Relaxed structures: MgB4

In MgB4, one B atom in 32 (4-fold site) was replaced by F, Co or Ni. All runs used one cell of 40 atoms, in which the atoms and the lattice relaxed.

MgB4 (Pnma), relaxed in r2SCAN+rVV10 (our DFT code):
{"group": "Pnma", "cell": {"a": 5.472, "b": 4.378, "c": 7.396}, "sites": [["B", "4c", 0.0523, 0.75, 0.6478], ["B", "4c", 0.221, 0.75, 0.8477], ["B", "8d", 0.1333, 0.5581, 0.4373], ["Mg", "4c", 0.0439, 0.75, 0.1387]]}

MgB4 (Pnma), relaxed in LDA (CP2K):
{"group": "Pnma", "cell": {"a": 5.442, "b": 4.358, "c": 7.333}, "sites": [["B", "4c", 0.0517, 0.25, 0.6469], ["B", "4c", 0.2226, 0.25, 0.8468], ["B", "8d", 0.1319, 0.058, 0.4373], ["Mg", "4c", 0.0458, 0.25, 0.1378]]}

F substituting for B (4-fold site) in MgB4 (Pnma), 1 in 32, relaxed in r2SCAN (our DFT code):
40
Lattice="-5.6069 4.3536 -0.0056 5.6633 4.4278 0.0926 -0.0963 -4.4647 -7.3863" pbc="T T T"
B -3.749 -0.365 -7.044
B 2.009 2.389 -6.906
B 2.018 -1.976 -6.837
B 2.04 -0.294 -6.844
Mg -0.232 -1.224 -6.369
B -2.817 0.9 -6.368
B -4.546 1.022 -6.375
B 1.233 1.069 -6.202
B 3.079 1.08 -6.218
Mg -0.283 3.155 -6.241
F -2.472 0.463 -4.984
B 0.34 1.099 -4.69
B 4.075 1.14 -4.7
Mg 2.414 3.011 -4.684
B 0.283 5.451 -4.732
Mg -2.95 3.443 -4.63
B -0.726 -1.922 -4.164
B -0.389 -0.308 -4.209
B -0.8 2.428 -3.974
B -0.682 4.13 -4.039
B 0.859 0.267 -3.157
B -4.865 1.904 -3.245
B 0.78 1.951 -3.154
B 0.805 4.652 -3.156
Mg -2.552 1.214 -2.842
B -0.262 -1.108 -2.594
B -4.01 3.232 -2.566
Mg 3.056 1.151 -2.534
B -0.217 3.308 -2.502
B 1.613 3.306 -2.483
Mg 0.108 1.064 -1.053
B -3.054 3.252 -1.126
B -1.226 3.294 -1.069
B 2.596 3.316 -1.013
B 4.414 3.319 -1.027
Mg 0.285 5.472 -0.969
B -2.062 1.925 -0.484
B -2.053 4.617 -0.407
B 3.593 4.677 -0.407
B -2 6.309 -0.351

F substituting for B (4-fold site) in MgB4 (Pnma), 1 in 32, relaxed in PBEsol (our DFT code):
40
Lattice="-5.564 4.3469 -0.0035 5.6207 4.422 0.0894 -0.0923 -4.4573 -7.4007" pbc="T T T"
B -3.72 -0.362 -7.057
B 2.001 -1.973 -6.855
B 2.029 -0.291 -6.858
B 1.999 2.385 -6.922
Mg -0.251 -1.214 -6.381
B -2.779 0.902 -6.385
B -4.509 1.021 -6.374
Mg -0.302 3.159 -6.261
B 1.23 1.068 -6.204
B 3.066 1.077 -6.237
F -2.425 0.473 -5.011
B 0.362 1.108 -4.69
B 4.043 1.134 -4.727
Mg 2.378 3.008 -4.695
B 0.284 5.447 -4.738
Mg -2.957 3.419 -4.638
B -0.736 -1.916 -4.173
B -0.415 -0.285 -4.206
B -0.776 2.41 -3.986
B -0.687 4.119 -4.05
B -4.835 1.903 -3.258
B 0.856 0.266 -3.164
B 0.789 1.948 -3.156
B 0.797 4.644 -3.17
Mg -2.52 1.196 -2.813
B -0.271 -1.1 -2.606
Mg 3.068 1.146 -2.552
B -3.984 3.221 -2.562
B -0.216 3.302 -2.516
B 1.605 3.307 -2.479
Mg 0.137 1.068 -1.053
B -3.035 3.245 -1.122
B -1.215 3.288 -1.085
B 2.571 3.315 -1.008
B 4.382 3.312 -1.041
Mg 0.31 5.467 -0.97
B -2.04 1.923 -0.479
B -2.041 4.61 -0.416
B 3.572 4.669 -0.402
B -1.985 6.3 -0.356

F substituting for B (4-fold site) in MgB4 (Pnma), 1 in 32, relaxed in r2SCAN+rVV10 (our DFT code):
40
Lattice="-5.5947 4.3501 -0.0032 5.6522 4.4259 0.0904 -0.0938 -4.4621 -7.3799" pbc="T T T"
B -3.738 -0.365 -7.035
B 2.006 2.388 -6.902
B 2.015 -1.975 -6.831
B 2.036 -0.294 -6.84
Mg -0.232 -1.219 -6.363
B -2.804 0.899 -6.357
B -4.535 1.021 -6.367
B 1.23 1.068 -6.198
B 3.075 1.079 -6.214
Mg -0.283 3.155 -6.235
F -2.467 0.463 -4.971
B 0.34 1.099 -4.689
B 4.065 1.139 -4.698
Mg 2.411 3.008 -4.681
B 0.284 5.448 -4.729
Mg -2.948 3.437 -4.626
B -0.728 -1.92 -4.16
B -0.394 -0.305 -4.205
B -0.799 2.426 -3.972
B -0.682 4.127 -4.035
B 0.859 0.268 -3.156
B -4.852 1.902 -3.242
B 0.782 1.95 -3.153
B 0.807 4.649 -3.155
Mg -2.544 1.205 -2.839
B -0.262 -1.106 -2.592
B -3.999 3.23 -2.563
Mg 3.055 1.147 -2.532
B -0.215 3.306 -2.5
B 1.614 3.304 -2.482
Mg 0.113 1.066 -1.053
B -3.046 3.251 -1.123
B -1.219 3.291 -1.068
B 2.592 3.313 -1.013
B 4.409 3.317 -1.027
Mg 0.29 5.47 -0.969
B -2.055 1.923 -0.483
B -2.043 4.614 -0.402
B 3.588 4.675 -0.408
B -1.991 6.305 -0.347

F substituting for B (4-fold site) in MgB4 (Pnma), 1 in 32, relaxed in HSE06 (VASP):
40
Lattice="-5.5771 4.3429 -0.0023 5.6337 4.4177 0.0923 -0.0937 -4.4566 -7.3935" pbc="T T T"
B -3.728 -0.366 -7.049
B 2.003 2.379 -6.911
B 2.006 -1.976 -6.847
B 2.035 -0.296 -6.846
Mg -0.244 -1.222 -6.378
B -2.79 0.893 -6.371
B -4.516 1.016 -6.37
B 1.236 1.063 -6.199
B 3.072 1.073 -6.225
Mg -0.3 3.149 -6.249
F -2.437 0.451 -5.004
B 0.357 1.098 -4.688
B 4.059 1.136 -4.716
Mg 2.381 3.003 -4.686
B 0.288 5.438 -4.731
Mg -2.948 3.417 -4.624
B -0.722 -1.917 -4.17
B -0.391 -0.299 -4.214
B -0.794 2.416 -3.974
B -0.68 4.121 -4.04
B -4.842 1.902 -3.251
B 0.855 0.268 -3.156
B 0.777 1.947 -3.152
B 0.802 4.64 -3.161
Mg -2.53 1.211 -2.826
B -0.269 -1.103 -2.601
B -3.999 3.223 -2.557
Mg 3.063 1.146 -2.548
B -0.218 3.303 -2.506
B 1.602 3.299 -2.477
Mg 0.126 1.065 -1.05
B -3.044 3.243 -1.122
B -1.224 3.286 -1.077
B 2.576 3.309 -1.008
B 4.386 3.31 -1.036
Mg 0.305 5.461 -0.966
B -2.048 1.921 -0.48
B -2.049 4.604 -0.412
B 3.576 4.664 -0.401
B -1.994 6.294 -0.354

Co substituting for B (4-fold site) in MgB4 (Pnma), 1 in 32, relaxed in r2SCAN (our DFT code):
40
Lattice="-5.7277 4.3803 -0.061 5.7277 4.3803 0.061 -0.0859 -4.3803 -7.2777" pbc="T T T"
B 1.927 -1.914 -6.86
B -3.8 -0.276 -6.921
B 2.011 -0.244 -6.805
B 2.011 2.434 -6.805
B -4.705 1.095 -6.361
Mg -0.26 -1.151 -6.252
B -3.004 1.095 -6.251
Mg -0.26 3.342 -6.252
B 1.237 1.095 -6.152
B 3.077 1.095 -6.135
Co -1.581 1.095 -5.055
B 0.394 1.095 -4.652
Mg -3.105 3.277 -4.705
B 0.182 5.475 -4.745
B 4.087 1.095 -4.637
Mg 2.622 3.294 -4.644
B -0.652 -0.233 -4.054
B -0.652 2.423 -4.054
B 4.957 2.446 -3.979
B -0.771 4.125 -4.04
B -5.001 1.931 -3.23
B 0.726 4.639 -3.169
B 0.817 0.241 -3.141
B 0.817 1.949 -3.141
Mg -2.725 1.095 -2.756
B -4.129 3.26 -2.571
B -0.262 -1.106 -2.511
Mg 3.003 1.095 -2.55
B -0.262 3.296 -2.511
B 1.599 3.31 -2.51
Mg 0.035 1.095 -1.081
B -3.124 3.257 -1.13
B -1.296 3.293 -1.081
B 2.604 3.313 -1.069
B 4.432 3.277 -1.02
Mg 0.157 5.475 -0.977
B -2.13 1.932 -0.479
B -2.147 4.631 -0.425
B 3.598 4.638 -0.418
B -2.147 6.319 -0.425

Co substituting for B (4-fold site) in MgB4 (Pnma), 1 in 32, relaxed in PBEsol (our DFT code):
40
Lattice="-5.6838 4.3762 -0.0654 5.6838 4.3762 0.0654 -0.0906 -4.3762 -7.2957" pbc="T T T"
B 1.895 -1.913 -6.879
B -3.788 -0.275 -6.945
B 1.99 -0.242 -6.82
B 1.99 2.43 -6.82
B -4.679 1.094 -6.365
Mg -0.305 -1.149 -6.271
B -2.98 1.094 -6.289
Mg -0.305 3.337 -6.271
B 1.226 1.094 -6.153
B 3.059 1.094 -6.154
Co -1.56 1.094 -5.09
B 0.407 1.094 -4.651
B 4.055 1.094 -4.66
Mg -3.12 3.265 -4.721
Mg 2.564 3.3 -4.655
B 0.185 5.47 -4.745
B -0.64 -0.226 -4.064
B -0.64 2.414 -4.064
B 4.91 2.445 -3.982
B -0.773 4.119 -4.047
B -4.967 1.931 -3.243
B 0.717 4.633 -3.177
B 0.818 0.24 -3.144
B 0.818 1.948 -3.144
Mg -2.679 1.094 -2.762
Mg 3.014 1.094 -2.559
B -4.099 3.252 -2.568
B -0.266 -1.101 -2.523
B -0.266 3.289 -2.523
B 1.585 3.312 -2.502
Mg 0.062 1.094 -1.078
B -3.107 3.252 -1.127
B -1.289 3.291 -1.099
B 2.577 3.313 -1.062
B 4.395 3.274 -1.033
Mg 0.187 5.47 -0.971
B -2.111 1.931 -0.479
B -2.132 4.625 -0.429
B 3.573 4.633 -0.414
B -2.132 6.316 -0.429

Co substituting for B (4-fold site) in MgB4 (Pnma), 1 in 32, relaxed in r2SCAN+rVV10 (our DFT code):
40
Lattice="-5.7204 4.378 -0.0603 5.7204 4.378 0.0603 -0.0849 -4.378 -7.2671" pbc="T T T"
B 1.922 -1.913 -6.852
B -3.799 -0.276 -6.912
B 2.007 -0.244 -6.798
B 2.007 2.433 -6.798
B -4.703 1.094 -6.354
Mg -0.261 -1.149 -6.241
B -3.005 1.094 -6.238
Mg -0.261 3.338 -6.241
B 1.234 1.095 -6.145
B 3.073 1.094 -6.126
Co -1.581 1.095 -5.051
Mg -3.102 3.277 -4.699
B 0.18 5.472 -4.739
B 0.393 1.094 -4.647
B 4.079 1.094 -4.629
Mg 2.618 3.29 -4.639
B -0.654 -0.232 -4.047
B -0.654 2.421 -4.047
B 4.948 2.444 -3.972
B -0.773 4.123 -4.032
B -4.992 1.931 -3.226
B 0.728 4.636 -3.166
B 0.819 0.242 -3.138
B 0.819 1.947 -3.138
Mg -2.719 1.095 -2.753
B -4.12 3.259 -2.568
B -0.259 -1.105 -2.506
Mg 3.002 1.094 -2.543
B -0.259 3.294 -2.506
B 1.6 3.308 -2.508
Mg 0.037 1.094 -1.081
B -3.117 3.257 -1.129
B -1.291 3.292 -1.078
B 2.603 3.31 -1.069
B 4.429 3.275 -1.017
Mg 0.16 5.472 -0.977
B -2.124 1.931 -0.477
B -2.14 4.629 -0.419
B 3.596 4.636 -0.417
B -2.14 6.316 -0.419

Co substituting for B (4-fold site) in MgB4 (Pnma), 1 in 32, relaxed in HSE06 (VASP):
40
Lattice="-5.7009 4.3724 -0.0602 5.7009 4.3724 0.0602 -0.0845 -4.3724 -7.2725" pbc="T T T"
B 1.914 -1.912 -6.855
B -3.787 -0.274 -6.915
B 2.004 -0.242 -6.803
B 2.004 2.428 -6.803
B -4.686 1.093 -6.35
Mg -0.274 -1.156 -6.251
Mg -0.274 3.342 -6.251
B -2.997 1.093 -6.241
B 1.24 1.093 -6.139
B 3.07 1.093 -6.134
Co -1.564 1.093 -5.07
Mg -3.111 3.27 -4.7
B 0.186 5.466 -4.737
B 0.402 1.093 -4.642
B 4.073 1.093 -4.642
Mg 2.59 3.289 -4.64
B -0.646 -0.229 -4.048
B -0.646 2.415 -4.048
B 4.935 2.443 -3.98
B -0.766 4.115 -4.04
B -4.975 1.93 -3.232
B 0.726 4.629 -3.171
B 0.814 0.241 -3.137
B 0.814 1.945 -3.137
Mg -2.688 1.093 -2.765
B -4.113 3.255 -2.562
B -0.265 -1.105 -2.512
Mg 3.009 1.093 -2.55
B -0.265 3.291 -2.512
B 1.588 3.303 -2.502
Mg 0.048 1.093 -1.077
B -3.113 3.254 -1.125
B -1.295 3.289 -1.086
B 2.588 3.305 -1.065
B 4.406 3.27 -1.026
Mg 0.181 5.466 -0.973
B -2.12 1.93 -0.478
B -2.139 4.622 -0.417
B 3.581 4.629 -0.418
B -2.139 6.309 -0.417

Ni substituting for B (4-fold site) in MgB4 (Pnma), 1 in 32, relaxed in r2SCAN (our DFT code):
40
Lattice="-5.6423 4.362 -0.0851 5.6423 4.362 0.0851 -0.1156 -4.362 -7.4336" pbc="T T T"
B -3.765 -0.266 -7.097
B 1.878 -1.915 -7.012
B 1.956 -0.248 -6.931
B 1.956 2.429 -6.931
B -4.608 1.091 -6.467
B -2.846 1.091 -6.496
Mg -0.352 -1.103 -6.392
Mg -0.352 3.284 -6.392
B 3.016 1.091 -6.263
B 1.179 1.091 -6.249
Ni -1.604 1.091 -5.05
B 4.007 1.091 -4.753
Mg -3.158 3.217 -4.836
Mg 2.484 3.326 -4.751
B 0.183 5.453 -4.844
B 0.404 1.091 -4.707
B -0.635 -0.223 -4.083
B -0.635 2.404 -4.083
B -0.806 4.102 -4.132
B 4.837 2.441 -4.047
B -4.965 1.919 -3.325
B 0.82 0.236 -3.184
B 0.82 1.945 -3.184
B 0.677 4.624 -3.24
Mg -2.683 1.091 -2.732
Mg 2.999 1.091 -2.65
B -0.288 -1.097 -2.577
B -4.073 3.213 -2.639
B -0.288 3.278 -2.577
B 1.569 3.33 -2.554
B -3.111 3.216 -1.171
Mg 0.118 1.091 -1.063
B -1.271 3.285 -1.128
B 2.532 3.327 -1.086
B 4.371 3.258 -1.043
Mg 0.157 5.453 -1.002
B -2.159 4.617 -0.558
B -2.159 6.288 -0.558
B -2.079 1.928 -0.484
B 3.563 4.615 -0.399

Ni substituting for B (4-fold site) in MgB4 (Pnma), 1 in 32, relaxed in PBEsol (our DFT code):
40
Lattice="-5.5894 4.3584 -0.0893 5.5894 4.3584 0.0893 -0.1197 -4.3584 -7.4624" pbc="T T T"
B -3.742 -0.265 -7.129
B 1.848 -1.914 -7.04
B 1.933 -0.246 -6.954
B 1.933 2.425 -6.954
B -4.567 1.09 -6.476
B -2.812 1.09 -6.545
Mg -0.394 -1.094 -6.421
Mg -0.394 3.274 -6.421
B 1.164 1.09 -6.257
B 2.994 1.09 -6.293
Ni -1.581 1.09 -5.095
Mg -3.172 3.209 -4.858
B 3.969 1.09 -4.785
Mg 2.418 3.329 -4.769
B 0.188 5.448 -4.85
B 0.418 1.09 -4.708
B -0.806 4.096 -4.15
B -0.626 -0.217 -4.096
B -0.626 2.396 -4.096
B 4.783 2.442 -4.061
B -4.923 1.919 -3.344
B 0.666 4.619 -3.255
B 0.817 0.236 -3.188
B 0.817 1.943 -3.188
Mg -2.625 1.09 -2.743
Mg 3.003 1.09 -2.664
B -0.294 -1.094 -2.595
B -4.038 3.205 -2.638
B -0.294 3.273 -2.595
B 1.552 3.333 -2.549
B -3.093 3.208 -1.168
Mg 0.153 1.09 -1.056
B -1.262 3.282 -1.148
B 2.496 3.33 -1.078
B 4.327 3.255 -1.059
Mg 0.187 5.448 -0.999
B -2.145 4.612 -0.571
B -2.145 6.284 -0.571
B -2.055 1.927 -0.484
B 3.535 4.61 -0.395

Ni substituting for B (4-fold site) in MgB4 (Pnma), 1 in 32, relaxed in r2SCAN+rVV10 (our DFT code):
40
Lattice="-5.631 4.3597 -0.0848 5.631 4.3597 0.0848 -0.1151 -4.3597 -7.4287" pbc="T T T"
B -3.76 -0.266 -7.094
B 1.871 -1.914 -7.009
B 1.95 -0.248 -6.928
B 1.95 2.428 -6.928
B -4.602 1.09 -6.463
B -2.841 1.09 -6.491
Mg -0.354 -1.101 -6.386
Mg -0.354 3.281 -6.386
B 3.01 1.09 -6.258
B 1.173 1.09 -6.246
Ni -1.603 1.09 -5.048
B 3.996 1.09 -4.75
Mg -3.155 3.216 -4.834
B 0.182 5.45 -4.841
B 0.403 1.09 -4.704
Mg 2.476 3.323 -4.75
B -0.637 -0.222 -4.079
B -0.637 2.402 -4.079
B -0.807 4.1 -4.128
B 4.824 2.44 -4.044
B -4.953 1.918 -3.324
B 0.821 0.236 -3.183
B 0.821 1.944 -3.183
B 0.678 4.621 -3.239
Mg -2.673 1.09 -2.73
B -0.286 -1.096 -2.574
Mg 2.997 1.09 -2.647
B -4.062 3.211 -2.638
B -0.286 3.276 -2.574
B 1.569 3.328 -2.553
B -3.104 3.214 -1.17
Mg 0.122 1.09 -1.063
B -1.265 3.283 -1.126
B 2.527 3.326 -1.085
B 4.366 3.256 -1.042
Mg 0.161 5.45 -1.002
B -2.152 4.614 -0.556
B -2.152 6.285 -0.556
B -2.072 1.927 -0.483
B 3.559 4.613 -0.398

Ni substituting for B (4-fold site) in MgB4 (Pnma), 1 in 32, relaxed in HSE06 (VASP):
40
Lattice="-5.6035 4.3484 -0.0909 5.6035 4.3484 0.0909 -0.1221 -4.3484 -7.4593" pbc="T T T"
B -3.748 -0.265 -7.124
B 1.856 -1.91 -7.033
B 1.94 -0.245 -6.95
B 1.94 2.419 -6.95
B -4.576 1.087 -6.477
B -2.821 1.087 -6.537
Mg -0.384 -1.099 -6.426
Mg -0.384 3.273 -6.426
B 1.17 1.087 -6.254
B 3.001 1.087 -6.287
Ni -1.575 1.087 -5.086
Mg -3.185 3.197 -4.862
B 0.183 5.436 -4.853
B 3.979 1.087 -4.778
Mg 2.419 3.326 -4.771
B 0.432 1.087 -4.705
B -0.814 4.08 -4.151
B -0.616 -0.206 -4.087
B -0.616 2.381 -4.087
B 4.789 2.443 -4.06
B -4.939 1.916 -3.35
B 0.664 4.606 -3.259
B 0.822 0.234 -3.181
B 0.822 1.94 -3.181
Mg -2.646 1.087 -2.736
Mg 3.003 1.087 -2.664
B -0.297 -1.089 -2.589
B -4.051 3.195 -2.643
B -0.297 3.263 -2.589
B 1.552 3.328 -2.552
B -3.105 3.198 -1.171
Mg 0.144 1.087 -1.052
B 4.334 3.247 -1.054
B -1.27 3.276 -1.145
B 2.498 3.325 -1.08
Mg 0.173 5.436 -0.999
B -2.159 4.603 -0.575
B -2.159 6.268 -0.575
B -2.063 1.923 -0.487
B 3.541 4.6 -0.396

Ni substituting for B (4-fold site) in MgB4 (Pnma), 1 in 32, relaxed in LDA (CP2K):
40
Lattice="-5.5856 4.3353 -0.0872 5.5856 4.3353 0.0872 -0.118 -4.3353 -7.3866" pbc="T T T"
B -3.732 -0.263 -7.058
B 1.854 -1.904 -6.971
B 1.941 -0.246 -6.884
B 1.941 2.414 -6.884
B -2.816 1.084 -6.474
Mg -0.386 -1.075 -6.358
B -4.557 1.084 -6.414
Mg -0.386 3.242 -6.358
B 1.173 1.084 -6.198
B 2.985 1.084 -6.226
Ni -1.577 1.084 -5.043
Mg -3.157 3.169 -4.807
B 0.181 5.419 -4.799
B 0.41 1.084 -4.664
B 3.974 1.084 -4.731
Mg 2.429 3.334 -4.719
B -0.618 -0.216 -4.056
B -0.618 2.384 -4.056
B -0.797 4.074 -4.105
B 4.788 2.429 -4.018
B -4.927 1.908 -3.305
B 0.812 0.235 -3.159
B 0.812 1.933 -3.159
B 0.659 4.595 -3.218
Mg -2.623 1.084 -2.719
B -0.286 -1.087 -2.568
Mg 2.983 1.084 -2.646
B -4.041 3.189 -2.614
B -0.286 3.254 -2.568
B 1.545 3.314 -2.526
B -3.082 3.193 -1.156
B -1.267 3.264 -1.133
B 2.504 3.31 -1.068
Mg 0.141 1.084 -1.042
B 4.319 3.239 -1.046
Mg 0.181 5.419 -0.985
B -2.15 4.589 -0.566
B -2.15 6.249 -0.566
B -2.059 1.917 -0.476
B 3.527 4.586 -0.388
